Relaxed structures: BaHgAsF

Films of BaHgAsF with (100) faces were cut to different thicknesses. Each has the bulk's composition, and bare surfaces. Indices refer to the conventional cell of the ordered crystal (P4/nmm). The in-plane lattice was held at the bulk's, and all atoms relaxed.

BaHgAsF (P4/nmm), relaxed in PBEsol+D3(BJ) (SIESTA):
{"group": "P4/nmm", "origin": 2, "cell": {"a": 4.385, "c": 8.858}, "sites": [["As", "2c", 0.25, 0.25, 0.3092], ["Ba", "2c", 0.25, 0.25, 0.8405], ["F", "2a", 0.25, 0.75, 0], ["Hg", "2b", 0.25, 0.75, 0.5]]}

The (100) surface of BaHgAsF (P4/nmm), 4.4 Å film, relaxed in r2SCAN (VASP):
8
Lattice="4.485 0 0 0 9.3098 0 0 0 15.2182" pbc="T T F"
As 0 3.354 6.168
Hg 2.243 4.72 6.418
F 2.243 8.828 6.688
Ba 0 7.667 7.128
Ba 2.243 1.643 8.09
F 0 0.482 8.53
Hg 0 4.589 8.801
As 2.243 5.956 9.05

The (100) surface of BaHgAsF (P4/nmm), 4.4 Å film, relaxed in PBEsol (VASP):
8
Lattice="4.4362 0 0 0 9.143 0 0 0 15.2182" pbc="T T F"
As 0 3.245 6.192
Hg 2.218 4.636 6.458
F 2.218 8.691 6.665
Ba 0 7.541 7.094
Ba 2.218 1.602 8.124
F 0 0.453 8.553
Hg 0 4.507 8.76
As 2.218 5.898 9.027

The (100) surface of BaHgAsF (P4/nmm), 4.4 Å film, relaxed in PBEsol+D3(BJ) (SIESTA):
8
Lattice="4.3854 0 0 0 8.8559 0 0 0 15.2182" pbc="T T F"
As 0 3.021 6.216
Hg 2.193 4.48 6.537
F 2.193 8.535 6.573
Ba 0 7.348 6.907
Ba 2.193 1.508 8.311
F 0 0.321 8.646
Hg 0 4.375 8.681
As 2.193 5.835 9.002

The (100) surface of BaHgAsF (P4/nmm), 6.7 Å film, relaxed in r2SCAN (VASP):
12
Lattice="4.485 0 0 0 9.3098 0 0 0 17.4363" pbc="T T F"
As 0 3.43 6.129
Hg 2.243 4.693 6.591
F 2.243 9.089 6.585
Ba 0 7.773 6.671
F 0 0.103 8.718
Ba 2.243 1.33 8.718
Hg 0 4.088 8.718
As 2.243 6.491 8.718
Hg 2.243 4.693 10.845
Ba 0 7.773 10.765
F 2.243 9.089 10.851
As 0 3.43 11.308

The (100) surface of BaHgAsF (P4/nmm), 6.7 Å film, relaxed in PBEsol (VASP):
12
Lattice="4.4362 0 0 0 9.143 0 0 0 17.4363" pbc="T T F"
As 0 3.272 6.174
Hg 2.218 4.537 6.512
F 2.218 8.939 6.622
Ba 0 7.652 6.699
F 0 0.11 8.718
Ba 2.218 1.404 8.718
Hg 0 4.239 8.718
As 2.218 6.315 8.718
Ba 0 7.652 10.737
F 2.218 8.939 10.814
Hg 2.218 4.537 10.924
As 0 3.272 11.262

The (100) surface of BaHgAsF (P4/nmm), 6.7 Å film, relaxed in PBEsol+D3(BJ) (SIESTA):
12
Lattice="4.3854 0 0 0 8.8559 0 0 0 17.4363" pbc="T T F"
As 0 3.084 6.189
F 2.193 8.679 6.54
Ba 0 7.418 6.631
Hg 2.193 4.39 6.654
F 0 0.061 8.718
Ba 2.193 1.367 8.718
Hg 0 4.173 8.718
As 2.193 6.218 8.718
Hg 2.193 4.39 10.782
Ba 0 7.418 10.805
F 2.193 8.679 10.896
As 0 3.084 11.247

The (100) surface of BaHgAsF (P4/nmm), 8.9 Å film, relaxed in r2SCAN (VASP):
16
Lattice="4.485 0 0 0 9.3098 0 0 0 19.6545" pbc="T T F"
As 0 3.332 6.307
Hg 2.243 4.625 6.445
F 2.243 9.021 6.553
Ba 0 7.77 6.696
Ba 2.243 1.417 8.623
F 0 0.03 8.701
As 2.243 6.438 8.718
Hg 0 4.521 8.771
As 0 2.872 10.936
Hg 2.243 4.789 10.883
Ba 0 7.893 11.031
F 2.243 9.28 10.953
Ba 2.243 1.54 12.959
F 0 0.289 13.101
Hg 0 4.685 13.21
As 2.243 5.977 13.347

The (100) surface of BaHgAsF (P4/nmm), 8.9 Å film, relaxed in PBEsol (VASP):
16
Lattice="4.4362 0 0 0 9.143 0 0 0 19.6545" pbc="T T F"
As 0 3.254 6.341
Hg 2.218 4.566 6.507
F 2.218 8.857 6.565
Ba 0 7.624 6.714
Ba 2.218 1.403 8.628
F 0 0.023 8.706
As 2.218 6.352 8.742
Hg 0 4.482 8.782
As 0 2.791 10.913
Hg 2.218 4.661 10.873
F 2.218 9.12 10.948
Ba 0 7.74 11.027
Ba 2.218 1.519 12.94
F 0 0.286 13.089
Hg 0 4.577 13.147
As 2.218 5.889 13.313

The (100) surface of BaHgAsF (P4/nmm), 8.9 Å film, relaxed in PBEsol+D3(BJ) (SIESTA):
16
Lattice="4.3854 0 0 0 8.8559 0 0 0 19.6545" pbc="T T F"
As 0 3.091 6.334
F 2.193 8.6 6.489
Ba 0 7.373 6.65
Hg 2.193 4.439 6.664
Ba 2.193 1.371 8.61
F 0 8.843 8.691
Hg 0 4.378 8.787
As 2.193 6.224 8.786
As 0 2.632 10.869
Hg 2.193 4.478 10.868
F 2.193 0.013 10.964
Ba 0 7.484 11.044
Ba 2.193 1.483 13.005
Hg 0 4.417 12.99
F 0 0.256 13.166
As 2.193 5.765 13.321
